Relaxed structures: Al4PSbAs2

Biaxial strain was applied to Al4PSbAs2 in the (001) plane. Positive strain is tensile. The atoms and the rest of the lattice relaxed, so that the only stress is the imposed one.

Al4PSbAs2 (I-4), +0.8% biaxial strain in the (001) plane, relaxed in PBEsol (VASP):
{"group": "I-4", "cell": {"a": 5.795, "c": 11.38}, "sites": [["Al", "8g", 0.2309, 0.2564, 0.1179], ["As", "2b", 0, 0, 0.5], ["As", "2c", 0, 0.5, 0.25], ["P", "2a", 0, 0, 0], ["Sb", "2d", 0, 0.5, 0.75]]}

Al4PSbAs2 (I-4), +1.6% biaxial strain in the (001) plane, relaxed in PBEsol (VASP):
{"group": "I-4", "cell": {"a": 5.841, "c": 11.283}, "sites": [["Al", "8g", 0.231, 0.2563, 0.1179], ["As", "2b", 0, 0, 0.5], ["As", "2c", 0, 0.5, 0.25], ["P", "2a", 0, 0, 0], ["Sb", "2d", 0, 0.5, 0.75]]}

Al4PSbAs2 (I-4), +2.4% biaxial strain in the (001) plane, relaxed in PBEsol (VASP):
{"group": "I-4", "cell": {"a": 5.887, "c": 11.184}, "sites": [["Al", "8g", 0.2311, 0.2562, 0.1178], ["As", "2b", 0, 0, 0.5], ["As", "2c", 0, 0.5, 0.25], ["P", "2a", 0, 0, 0], ["Sb", "2d", 0, 0.5, 0.75]]}

Al4PSbAs2 (I-4), +2.4% biaxial strain in the (001) plane, other dimensions held, relaxed in PBEsol (VASP):
{"group": "I-4", "cell": {"a": 5.887, "c": 11.475}, "sites": [["Al", "8g", 0.2312, 0.256, 0.1181], ["As", "2b", 0, 0, 0.5], ["As", "2c", 0, 0.5, 0.25], ["P", "2a", 0, 0, 0], ["Sb", "2d", 0, 0.5, 0.75]]}
